Relaxed structures: Ga3AsSb2

In Ga3AsSb2, one Ga atom in 12 (next to 1 As and 3 Sb) was replaced by Mg, Cd or Sn. All runs used one cell of 24 atoms, in which the atoms and the lattice relaxed.

Mg substituting for Ga (next to 1 As and 3 Sb) in Ga3AsSb2 (P3m1), 1 in 12, relaxed in PBE (VASP):
{"group": "P3m1", "cell": {"a": 8.561, "c": 10.647}, "sites": [["As", "1a", 0, 0, 0.067], ["As", "3d", 0.5, 0.0001, 0.0866], ["Ga", "1b", "1/3", "2/3", 0.0167], ["Ga", "1c", "2/3", "1/3", 0.6581], ["Ga", "3d", 0.0051, 0.5026, 0.3223], ["Ga", "3d", 0.1682, 0.3363, 0.6686], ["Ga", "3d", 0.3341, 0.167, 0.0089], ["Mg", "1a", 0, 0, 0.3062], ["Sb", "1b", "1/3", "2/3", 0.7639], ["Sb", "1c", "2/3", "1/3", 0.4077], ["Sb", "3d", 0.1676, 0.3351, 0.419], ["Sb", "3d", 0.3375, 0.1687, 0.7548]]}

Cd substituting for Ga (next to 1 As and 3 Sb) in Ga3AsSb2 (P3m1), 1 in 12, relaxed in PBE (VASP):
{"group": "P3m1", "cell": {"a": 8.574, "c": 10.65}, "sites": [["As", "1a", 0, 0, 0.0683], ["As", "3d", 0.5001, 0.0003, 0.0855], ["Cd", "1a", 0, 0, 0.3121], ["Ga", "1b", "1/3", "2/3", 0.0167], ["Ga", "1c", "2/3", "1/3", 0.6594], ["Ga", "3d", 0.0024, 0.5012, 0.3205], ["Ga", "3d", 0.1683, 0.3367, 0.669], ["Ga", "3d", 0.3338, 0.1669, 0.0085], ["Sb", "1b", "1/3", "2/3", 0.7643], ["Sb", "1c", "2/3", "1/3", 0.4086], ["Sb", "3d", 0.1704, 0.3408, 0.419], ["Sb", "3d", 0.3369, 0.1685, 0.7543]]}

Sn substituting for Ga (next to 1 As and 3 Sb) in Ga3AsSb2 (P3m1), 1 in 12, relaxed in PBE (VASP):
{"group": "P3m1", "cell": {"a": 8.67, "c": 10.615}, "sites": [["As", "1a", 0, 0, 0.0699], ["As", "3d", 0.0004, 0.5002, 0.0816], ["Ga", "1b", "1/3", "2/3", 0.0148], ["Ga", "1c", "2/3", "1/3", 0.6654], ["Ga", "3d", 0.167, 0.334, 0.6715], ["Ga", "3d", 0.3378, 0.1689, 0.0117], ["Ga", "3d", 0.5025, 0.005, 0.316], ["Sb", "1b", "1/3", "2/3", 0.7595], ["Sb", "1c", "2/3", "1/3", 0.4113], ["Sb", "3d", 0.176, 0.352, 0.4163], ["Sb", "3d", 0.3351, 0.1675, 0.7556], ["Sn", "1a", 0, 0, 0.3212]]}
